Relaxed structures: SnPbGe2

Shear strain was applied to SnPbGe2 between [010] and [100]. The strain is the decrease of the right angle between them, in hundredths of a radian. Indices refer to the conventional cell of the ordered crystal (Pmm2). Only the atoms relaxed in the strained cells.

SnPbGe2 (Pmm2), +1.5% shear strain between [010] and [100], relaxed in PBEsol:
{"group": "P2", "cell": {"a": 4.287, "b": 6.353, "c": 4.414, "beta": 90.86}, "sites": [["Ge", "1a", 0, 0.5218, 0], ["Ge", "1c", 0.5, 0.7355, 0], ["Pb", "1b", 0, 0.2712, 0.5], ["Sn", "1d", 0.5, 0.9715, 0.5]]}

SnPbGe2 (Pmm2), +3% shear strain between [010] and [100], relaxed in PBEsol:
{"group": "P2", "cell": {"a": 4.287, "b": 6.353, "c": 4.415, "beta": 91.72}, "sites": [["Ge", "1a", 0, 0.5218, 0], ["Ge", "1c", 0.5, 0.7355, 0], ["Pb", "1b", 0, 0.2712, 0.5], ["Sn", "1d", 0.5, 0.9715, 0.5]]}

SnPbGe2 (Pmm2), +4.5% shear strain between [010] and [100], relaxed in PBEsol:
{"group": "P2", "cell": {"a": 4.288, "b": 6.353, "c": 4.415, "beta": 92.58}, "sites": [["Ge", "1a", 0, 0.5219, 0], ["Ge", "1c", 0.5, 0.7355, 0], ["Pb", "1b", 0, 0.2713, 0.5], ["Sn", "1d", 0.5, 0.9714, 0.5]]}
